Monoclinic LiBi4GaS8 from first principles

LiBi4GaS8 was built from CuBi4GaS8 (C2/m; itself made from MnBi2Te4 by substitution) by replacing Cu by Li.

Method
VASP relaxed the cell in PBE+D3(BJ), with PBE PAW potentials (Li_sv, S, Ga_d, Bi_d), a 520 eV cutoff, Gaussian smearing of 0.02 eV. That geometry also served for LDA (GPAW).

Computing times, on virtual CPUs of a shared server
Method | k-points | One run
PBE+D3(BJ) (VASP) | 6×4×6 | not given
LDA (GPAW) | 6×4×6 | 6.1 min on 8 CPUs
One run is the wall time to compute the 14-atom cell from scratch, at fixed geometry with those k-points, plus any analysis of its bands, orbitals and charges, which differs between methods.

Spin-orbit coupling is left out of the properties listed below, though the crystal holds Bi. The formation energy's elemental references include the S8 molecule.

Structure
The crystal is monoclinic (C2/m). Its primitive cell in POSCAR format:
LiBi4GaS8
1.0
-3.9161 0 0
0 -6.8017 -0.0209
1.958 1.27 12.0254
S Li Ga Bi
8 1 1 4
Direct
0.3038 0.4289 0.6076
0.1955 0.0563 0.3911
0.0537 0.3242 0.1075
0.4455 0.1399 0.891
0.8045 0.9437 0.6089
0.6962 0.5711 0.3924
0.5545 0.8601 0.109
0.9463 0.6758 0.8925
0.5 0.5 0
0 0 0
0.8642 0.2884 0.7285
0.6322 0.2069 0.2645
0.3678 0.7931 0.7355
0.1358 0.7116 0.2715

Li has 6 S at 2.65 to 2.70 Å; Ga has 6 S at 2.44 to 2.60 Å; Bi has 6 S at 2.62 to 3.12 Å.

Properties
Band gap (eV): PBE+D3(BJ) gives 0.67, LDA gives 0.52
Formation energy (eV/atom): PBE+D3(BJ) gives −0.590
Volume per atom (Å³): PBE+D3(BJ) gives 22.87
Harmonic-mean electron mass (m_e): PBE+D3(BJ) gives 0.322
Harmonic-mean hole mass (m_e): PBE+D3(BJ) gives 0.46

In PBE+D3(BJ) the gap is direct; the valence edge is mainly S p; the conduction edge is mainly Bi p, Ga s and S p.